Relaxed structures: Co3O4

One point defect at a time was put into Co3O4: O vacancy; Co vacancy (6-fold site); H interstitial. The perfect cell has 28 atoms. Its lattice was held, and the atoms relaxed.

A neutral H interstitial in Co3O4 (Fd-3m), 28-atom cell, spin-polarized, relaxed in PBEsol (doubtful):
29
Lattice="0 -3.9875 -3.9875 0 -3.9875 3.9875 -7.9749 0 0" pbc="T T T"
Co -1.02 -4.945 -3.029
Co -3.03 -4.966 -1.058
O -1.119 -5.047 -1.133
O -6.98 -2.858 -1.128
Co -1.006 -6.934 -1.039
Co -5.056 -2.972 -1.017
O -2.756 -3.027 -0.957
O -7.08 -7.04 -0.934
O -4.911 -4.839 -0.941
H -1.781 -3.232 -0.772
Co -7.972 -3.97 -0.016
O -0.898 -7.045 0.839
O -3.143 -4.813 0.826
O -4.909 -3.047 0.85
O -7.096 -0.866 0.867
Co -6.99 -6.95 0.966
Co -5.007 -4.953 0.966
Co -3.028 -2.929 0.978
O -5.1 -6.85 1.075
O -6.89 -5.06 1.073
O -1.118 -2.853 1.062
O -2.912 -1.051 1.052
Co -1.861 -5.737 1.752
Co -6.001 -1.956 1.955
O -5.1 -5.063 2.862
O -2.944 -2.861 2.861
Co -6.99 -4.952 2.964
O -0.898 -4.825 3.059
Co -4.034 -3.963 3.962
